Relaxed structures: HfSSe

One point defect at a time was put into a sheet of HfSSe: Hf vacancy; Se vacancy. The perfect cell has 36 atoms. Its lattice was held, and the atoms relaxed.

A neutral Hf vacancy in a sheet of HfSSe, 36-atom cell, relaxed in PBE (GPAW):
35
Lattice="-11.123 -6.4219 0 11.123 -6.4219 0 0 0 16.0412" pbc="T T F"
S -1.854 -9.593 6.516
S 1.872 -9.622 6.48
S -7.375 -6.428 6.526
S -3.723 -6.384 6.526
S 0.015 -6.384 6.526
S 3.667 -6.428 6.526
S 7.381 -6.442 6.516
S -5.587 -3.243 6.526
S -1.854 -3.232 6.48
S 1.879 -3.243 6.526
S 5.543 -3.2 6.48
S 0.034 -0.02 6.516
Hf 1.777 -11.805 7.817
Hf -3.642 -8.614 7.817
Hf -0.066 -8.614 7.817
Hf 7.427 -8.48 7.817
Hf 5.639 -5.383 7.817
Hf -0.012 -2.058 7.817
Hf 3.707 -8.563 7.895
Hf -5.562 -5.352 7.933
Hf -1.854 -5.351 7.895
Hf 1.854 -5.352 7.933
Hf 3.708 -2.141 7.895
Se -1.854 -7.487 9.531
Se 5.557 -7.495 9.531
Se 1.858 -1.073 9.531
Se 3.682 -10.693 9.575
Se 0.232 -10.569 9.616
Se -5.558 -7.519 9.575
Se 1.85 -7.519 9.575
Se -3.686 -4.264 9.575
Se -0.022 -4.264 9.575
Se 3.733 -4.271 9.575
Se 7.183 -4.147 9.616
Se -1.854 -1.339 9.616

A neutral Se vacancy in a sheet of HfSSe, 36-atom cell, spin-polarized, relaxed in PBE (GPAW):
35
Lattice="-11.123 -6.4219 0 11.123 -6.4219 0 0 0 16.0412" pbc="T T F"
S -1.854 -9.451 6.401
S -5.719 -3.302 6.401
S 2.012 -3.302 6.401
S -5.535 -9.636 6.528
S 1.827 -9.636 6.528
S -7.431 -6.443 6.528
S -3.718 -6.397 6.528
S 0.011 -6.397 6.528
S 3.724 -6.443 6.528
S 7.502 -6.472 6.581
S -1.854 -3.111 6.581
S -0.086 -0.05 6.581
Hf -1.854 -11.454 7.704
Hf -3.984 -2.3 7.704
Hf 0.277 -2.3 7.704
Hf -9.305 -5.372 7.927
Hf 5.597 -5.372 7.927
Hf -1.854 -5.31 7.927
Hf -7.321 -8.593 7.959
Hf 3.614 -8.593 7.959
Hf -3.728 -8.466 7.959
Hf 0.02 -8.466 7.959
Hf -5.635 -5.417 7.959
Hf 1.928 -5.417 7.959
Se -3.619 -10.731 9.511
Se -0.089 -10.731 9.511
Se 5.63 -7.555 9.511
Se -3.728 -4.191 9.511
Se 0.02 -4.191 9.511
Se 1.786 -1.133 9.511
Se -5.562 -7.492 9.642
Se 1.854 -7.492 9.642
Se -1.854 -7.426 9.582
Se -7.473 -4.314 9.582
Se 3.765 -4.314 9.582
